Relaxed structures: YGaH6

Biaxial strain was applied to YGaH6 in the (0001) plane. Positive strain is tensile. Indices refer to the conventional cell of the ordered crystal (R-3m). The atoms and the rest of the lattice relaxed, so that the only stress is the imposed one.

YGaH6 (R-3m), relaxed in PBEsol (our DFT code):
{"group": "R-3m", "cell": {"a": 4.222, "c": 12.759}, "sites": [["Ga", "3b", 0, 0, 0.5], ["H", "18h", 0.0328, 0.5164, 0.9196], ["Y", "3a", 0, 0, 0]]}

YGaH6 (R-3m), relaxed in rVV10 (VASP):
{"group": "R-3m", "cell": {"a": 4.307, "c": 13.093}, "sites": [["Ga", "3b", 0, 0, 0.5], ["H", "18h", 0.0256, 0.5128, 0.918], ["Y", "3a", 0, 0, 0]]}

YGaH6 (R-3m), relaxed in SCAN+rVV10 (VASP):
{"group": "R-3m", "cell": {"a": 4.267, "c": 12.817}, "sites": [["Ga", "3b", 0, 0, 0.5], ["H", "18h", 0.0261, 0.5131, 0.9177], ["Y", "3a", 0, 0, 0]]}

YGaH6 (R-3m), relaxed in HSE06 (our DFT code):
{"group": "R-3m", "cell": {"a": 4.291, "c": 12.897}, "sites": [["Ga", "3b", 0, 0, 0.5], ["H", "18h", 0.0267, 0.5133, 0.9174], ["Y", "3a", 0, 0, 0]]}

YGaH6 (R-3m), relaxed in HISS (our DFT code):
{"group": "R-3m", "cell": {"a": 4.293, "c": 12.862}, "sites": [["Ga", "3b", 0, 0, 0.5], ["H", "18h", 0.0244, 0.5122, 0.9166], ["Y", "3a", 0, 0, 0]]}

YGaH6 (R-3m), -1% biaxial strain in the (0001) plane, relaxed in r2SCAN (our DFT code):
{"group": "R-3m", "cell": {"a": 4.247, "c": 12.925}, "sites": [["Ga", "3b", 0, 0, 0.5], ["H", "18h", 0.0259, 0.513, 0.9172], ["Y", "3a", 0, 0, 0]]}

YGaH6 (R-3m), -1% biaxial strain in the (0001) plane, relaxed in PBEsol (our DFT code):
{"group": "R-3m", "cell": {"a": 4.18, "c": 12.829}, "sites": [["Ga", "3b", 0, 0, 0.5], ["H", "18h", 0.0346, 0.5173, 0.9195], ["Y", "3a", 0, 0, 0]]}

YGaH6 (R-3m), -1% biaxial strain in the (0001) plane, relaxed in rVV10 (VASP):
{"group": "R-3m", "cell": {"a": 4.263, "c": 13.157}, "sites": [["Ga", "3b", 0, 0, 0.5], ["H", "18h", 0.0272, 0.5136, 0.9179], ["Y", "3a", 0, 0, 0]]}

YGaH6 (R-3m), -1% biaxial strain in the (0001) plane, relaxed in SCAN+rVV10 (VASP):
{"group": "R-3m", "cell": {"a": 4.224, "c": 12.875}, "sites": [["Ga", "3b", 0, 0, 0.5], ["H", "18h", 0.0278, 0.5139, 0.9177], ["Y", "3a", 0, 0, 0]]}

YGaH6 (R-3m), -1% biaxial strain in the (0001) plane, relaxed in HSE06 (our DFT code):
{"group": "R-3m", "cell": {"a": 4.248, "c": 12.953}, "sites": [["Ga", "3b", 0, 0, 0.5], ["H", "18h", 0.0283, 0.5141, 0.9174], ["Y", "3a", 0, 0, 0]]}

YGaH6 (R-3m), -1% biaxial strain in the (0001) plane, relaxed in HISS (our DFT code):
{"group": "R-3m", "cell": {"a": 4.25, "c": 12.915}, "sites": [["Ga", "3b", 0, 0, 0.5], ["H", "18h", 0.0259, 0.513, 0.9166], ["Y", "3a", 0, 0, 0]]}

YGaH6 (R-3m), +1% biaxial strain in the (0001) plane, relaxed in r2SCAN (our DFT code):
{"group": "R-3m", "cell": {"a": 4.333, "c": 12.811}, "sites": [["Ga", "3b", 0, 0, 0.5], ["H", "18h", 0.0226, 0.5113, 0.9173], ["Y", "3a", 0, 0, 0]]}

YGaH6 (R-3m), +1% biaxial strain in the (0001) plane, relaxed in PBEsol (our DFT code):
{"group": "R-3m", "cell": {"a": 4.265, "c": 12.693}, "sites": [["Ga", "3b", 0, 0, 0.5], ["H", "18h", 0.031, 0.5155, 0.9196], ["Y", "3a", 0, 0, 0]]}

YGaH6 (R-3m), +1% biaxial strain in the (0001) plane, relaxed in rVV10 (VASP):
{"group": "R-3m", "cell": {"a": 4.35, "c": 13.033}, "sites": [["Ga", "3b", 0, 0, 0.5], ["H", "18h", 0.024, 0.512, 0.918], ["Y", "3a", 0, 0, 0]]}

YGaH6 (R-3m), +1% biaxial strain in the (0001) plane, relaxed in SCAN+rVV10 (VASP):
{"group": "R-3m", "cell": {"a": 4.31, "c": 12.747}, "sites": [["Ga", "3b", 0, 0, 0.5], ["H", "18h", 0.0246, 0.5123, 0.9178], ["Y", "3a", 0, 0, 0]]}

YGaH6 (R-3m), +1% biaxial strain in the (0001) plane, relaxed in HSE06 (our DFT code):
{"group": "R-3m", "cell": {"a": 4.334, "c": 12.844}, "sites": [["Ga", "3b", 0, 0, 0.5], ["H", "18h", 0.0251, 0.5125, 0.9173], ["Y", "3a", 0, 0, 0]]}

YGaH6 (R-3m), +1% biaxial strain in the (0001) plane, relaxed in HISS (our DFT code):
{"group": "R-3m", "cell": {"a": 4.336, "c": 12.813}, "sites": [["Ga", "3b", 0, 0, 0.5], ["H", "18h", 0.0229, 0.5114, 0.9165], ["Y", "3a", 0, 0, 0]]}

YGaH6 (R-3m), +2% biaxial strain in the (0001) plane, relaxed in r2SCAN (our DFT code):
{"group": "R-3m", "cell": {"a": 4.375, "c": 12.761}, "sites": [["Ga", "3b", 0, 0, 0.5], ["H", "18h", 0.0209, 0.5105, 0.9172], ["Y", "3a", 0, 0, 0]]}

YGaH6 (R-3m), +2% biaxial strain in the (0001) plane, relaxed in PBEsol (our DFT code):
{"group": "R-3m", "cell": {"a": 4.307, "c": 12.634}, "sites": [["Ga", "3b", 0, 0, 0.5], ["H", "18h", 0.0292, 0.5146, 0.9197], ["Y", "3a", 0, 0, 0]]}

YGaH6 (R-3m), +2% biaxial strain in the (0001) plane, relaxed in rVV10 (VASP):
{"group": "R-3m", "cell": {"a": 4.393, "c": 12.978}, "sites": [["Ga", "3b", 0, 0, 0.5], ["H", "18h", 0.0225, 0.5112, 0.918], ["Y", "3a", 0, 0, 0]]}

YGaH6 (R-3m), +2% biaxial strain in the (0001) plane, relaxed in SCAN+rVV10 (VASP):
{"group": "R-3m", "cell": {"a": 4.352, "c": 12.684}, "sites": [["Ga", "3b", 0, 0, 0.5], ["H", "18h", 0.023, 0.5115, 0.9178], ["Y", "3a", 0, 0, 0]]}

YGaH6 (R-3m), +2% biaxial strain in the (0001) plane, relaxed in HSE06 (our DFT code):
{"group": "R-3m", "cell": {"a": 4.377, "c": 12.798}, "sites": [["Ga", "3b", 0, 0, 0.5], ["H", "18h", 0.0234, 0.5117, 0.9173], ["Y", "3a", 0, 0, 0]]}

YGaH6 (R-3m), +2% biaxial strain in the (0001) plane, relaxed in HISS (our DFT code):
{"group": "R-3m", "cell": {"a": 4.378, "c": 12.768}, "sites": [["Ga", "3b", 0, 0, 0.5], ["H", "18h", 0.0213, 0.5106, 0.9165], ["Y", "3a", 0, 0, 0]]}

YGaH6 (R-3m), +2% biaxial strain in the (0001) plane, other dimensions held, relaxed in r2SCAN (our DFT code):
{"group": "R-3m", "cell": {"a": 4.375, "c": 12.866}, "sites": [["Ga", "3b", 0, 0, 0.5], ["H", "18h", 0.0204, 0.5102, 0.9171], ["Y", "3a", 0, 0, 0]]}

YGaH6 (R-3m), +2% biaxial strain in the (0001) plane, other dimensions held, relaxed in PBEsol (our DFT code):
{"group": "R-3m", "cell": {"a": 4.307, "c": 12.757}, "sites": [["Ga", "3b", 0, 0, 0.5], ["H", "18h", 0.0285, 0.5143, 0.9195], ["Y", "3a", 0, 0, 0]]}

YGaH6 (R-3m), +2% biaxial strain in the (0001) plane, other dimensions held, relaxed in rVV10 (VASP):
{"group": "R-3m", "cell": {"a": 4.393, "c": 13.094}, "sites": [["Ga", "3b", 0, 0, 0.5], ["H", "18h", 0.0219, 0.511, 0.9178], ["Y", "3a", 0, 0, 0]]}

YGaH6 (R-3m), +2% biaxial strain in the (0001) plane, other dimensions held, relaxed in SCAN+rVV10 (VASP):
{"group": "R-3m", "cell": {"a": 4.352, "c": 12.816}, "sites": [["Ga", "3b", 0, 0, 0.5], ["H", "18h", 0.0222, 0.5111, 0.9176], ["Y", "3a", 0, 0, 0]]}

YGaH6 (R-3m), +2% biaxial strain in the (0001) plane, other dimensions held, relaxed in HSE06 (our DFT code):
{"group": "R-3m", "cell": {"a": 4.377, "c": 12.897}, "sites": [["Ga", "3b", 0, 0, 0.5], ["H", "18h", 0.0228, 0.5114, 0.9172], ["Y", "3a", 0, 0, 0]]}

YGaH6 (R-3m), +2% biaxial strain in the (0001) plane, other dimensions held, relaxed in HISS (our DFT code):
{"group": "R-3m", "cell": {"a": 4.378, "c": 12.862}, "sites": [["Ga", "3b", 0, 0, 0.5], ["H", "18h", 0.0208, 0.5104, 0.9164], ["Y", "3a", 0, 0, 0]]}
